Relaxed structures: Zr2Sn

Films of Zr2Sn were cut with (10-10) or (11-20) faces. Each has the bulk's composition, and bare surfaces. The in-plane lattice was held at the bulk's, and all atoms relaxed.

Zr2Sn (P63/mmc), relaxed in r2SCAN+D3(BJ)-ATM:
{"group": "P6_3/mmc", "cell": {"a": 5.043, "c": 5.951}, "sites": [["Sn", "2d", "1/3", "2/3", 0.75], ["Zr", "2a", 0, 0, 0], ["Zr", "2c", "1/3", "2/3", 0.25]]}

The (10-10) surface of Zr2Sn (P63/mmc), 8.7 Å film, relaxed in r2SCAN:
12
Lattice="5.0609 0 0 0 5.9742 0 0 0 20.2324" pbc="T T F"
Sn 0 4.481 6.351
Zr 0 1.494 6.512
Zr 2.53 0.047 7.943
Zr 2.53 2.94 7.943
Zr 0 4.481 9.325
Sn 0 1.494 9.382
Zr 2.53 1.494 10.907
Sn 2.53 4.481 10.851
Zr 0 3.034 12.289
Zr 0 5.927 12.289
Zr 2.53 4.481 13.72
Sn 2.53 1.494 13.882

The (10-10) surface of Zr2Sn (P63/mmc), 8.7 Å film, relaxed in PBEsol:
12
Lattice="5.0103 0 0 0 5.9059 0 0 0 20.2324" pbc="T T F"
Sn 0 4.429 6.387
Zr 0 1.476 6.562
Zr 2.505 0.04 7.958
Zr 2.505 2.913 7.958
Zr 0 4.429 9.322
Sn 0 1.476 9.397
Sn 2.505 4.429 10.835
Zr 2.505 1.476 10.91
Zr 0 2.993 12.274
Zr 0 5.866 12.274
Zr 2.505 4.429 13.67
Sn 2.505 1.476 13.845

The (10-10) surface of Zr2Sn (P63/mmc), 8.7 Å film, relaxed in r2SCAN+D3(BJ)-ATM:
12
Lattice="5.0426 0 0 0 5.9512 0 0 0 20.2324" pbc="T T F"
Sn 0 4.463 6.357
Zr 0 1.488 6.517
Zr 2.521 0.046 7.947
Zr 2.521 2.93 7.947
Zr 0 4.463 9.326
Sn 0 1.488 9.383
Sn 2.521 4.463 10.849
Zr 2.521 1.488 10.907
Zr 0 3.022 12.285
Zr 0 5.905 12.285
Zr 2.521 4.463 13.715
Sn 2.521 1.488 13.876

The (11-20) surface of Zr2Sn (P63/mmc), 10.0 Å film, relaxed in r2SCAN:
24
Lattice="5.9742 0 0 0 8.7657 0 0 0 20.5161" pbc="T T F"
Sn 1.494 1.654 6.207
Sn 4.481 7.111 6.207
Zr 4.481 1.309 6.507
Zr 1.494 7.457 6.507
Zr 0 4.383 6.623
Zr 2.987 4.383 6.623
Zr 0 0 8.905
Zr 2.987 0 8.905
Zr 1.494 2.894 8.981
Sn 4.481 2.912 8.978
Sn 1.494 5.854 8.978
Zr 4.481 5.872 8.981
Sn 1.494 1.471 11.538
Zr 4.481 1.489 11.535
Zr 1.494 7.277 11.535
Sn 4.481 7.295 11.538
Zr 0 4.383 11.611
Zr 2.987 4.383 11.611
Zr 0 0 13.893
Zr 2.987 0 13.893
Zr 1.494 3.074 14.01
Zr 4.481 5.692 14.01
Sn 4.481 2.728 14.309
Sn 1.494 6.037 14.309

The (11-20) surface of Zr2Sn (P63/mmc), 10.0 Å film, relaxed in PBEsol:
24
Lattice="5.9059 0 0 0 8.6781 0 0 0 20.5161" pbc="T T F"
Sn 1.476 1.638 6.238
Sn 4.429 7.04 6.238
Zr 4.429 1.295 6.565
Zr 1.476 7.383 6.565
Zr 0 4.339 6.659
Zr 2.953 4.339 6.659
Zr 0 0 8.927
Zr 2.953 0 8.927
Zr 1.476 2.862 8.979
Sn 4.429 2.885 9.002
Sn 1.476 5.793 9.002
Zr 4.429 5.816 8.979
Sn 1.476 1.454 11.514
Zr 4.429 1.477 11.537
Zr 1.476 7.201 11.537
Sn 4.429 7.224 11.514
Zr 0 4.339 11.589
Zr 2.953 4.339 11.589
Zr 0 0 13.857
Zr 2.953 0 13.857
Zr 1.476 3.044 13.951
Zr 4.429 5.634 13.951
Sn 4.429 2.701 14.279
Sn 1.476 5.977 14.279

The (11-20) surface of Zr2Sn (P63/mmc), 10.0 Å film, relaxed in r2SCAN+D3(BJ)-ATM:
24
Lattice="5.9512 0 0 0 8.734 0 0 0 20.5161" pbc="T T F"
Sn 1.488 1.648 6.212
Sn 4.463 7.086 6.212
Zr 4.463 1.306 6.517
Zr 1.488 7.428 6.517
Zr 0 4.367 6.628
Zr 2.976 4.367 6.628
Zr 0 0 8.914
Zr 2.976 0 8.914
Zr 1.488 2.882 8.983
Sn 4.463 2.902 8.985
Sn 1.488 5.832 8.985
Zr 4.463 5.852 8.983
Sn 1.488 1.465 11.532
Zr 4.463 1.485 11.533
Zr 1.488 7.249 11.533
Sn 4.463 7.269 11.532
Zr 0 4.367 11.602
Zr 2.976 4.367 11.602
Zr 0 0 13.888
Zr 2.976 0 13.888
Zr 1.488 3.061 13.999
Zr 4.463 5.673 13.999
Sn 4.463 2.719 14.304
Sn 1.488 6.015 14.304
